Relaxed structures: MnCo3B2

In MnCo3B2, a fraction x of the Mn atoms was replaced by Ni. Every composition used one cell of 12 atoms with 2 of these sites, and the atoms and the lattice relaxed.

MnNiCo6B4 (Amm2), spin-polarized, relaxed in PBEsol (VASP):
{"group": "Amm2", "cell": {"a": 4.13, "b": 7.048, "c": 6.947}, "sites": [["B", "8f", 0.2566, 0.2467, 0.7481], ["Co", "2a", 0, 0, 0.6616], ["Co", "2b", 0.5, 0, 0.1737], ["Co", "4d", 0, 0.1663, 0], ["Co", "4e", 0.5, 0.1629, 0.4998], ["Mn", "2a", 0, 0, 0.3341], ["Ni", "2b", 0.5, 0, 0.8385]]}

NiCo3B2 (Fmm2), spin-polarized, relaxed in r2SCAN (VASP):
{"group": "Fmm2", "cell": {"a": 4.217, "b": 6.97, "c": 7.037}, "sites": [["B", "8b", 0.25, 0.25, 0.2496], ["Co", "4a", 0, 0, 0.3326], ["Co", "8c", 0, 0.1699, 0.0008], ["Ni", "4a", 0, 0, 0.6667]]}
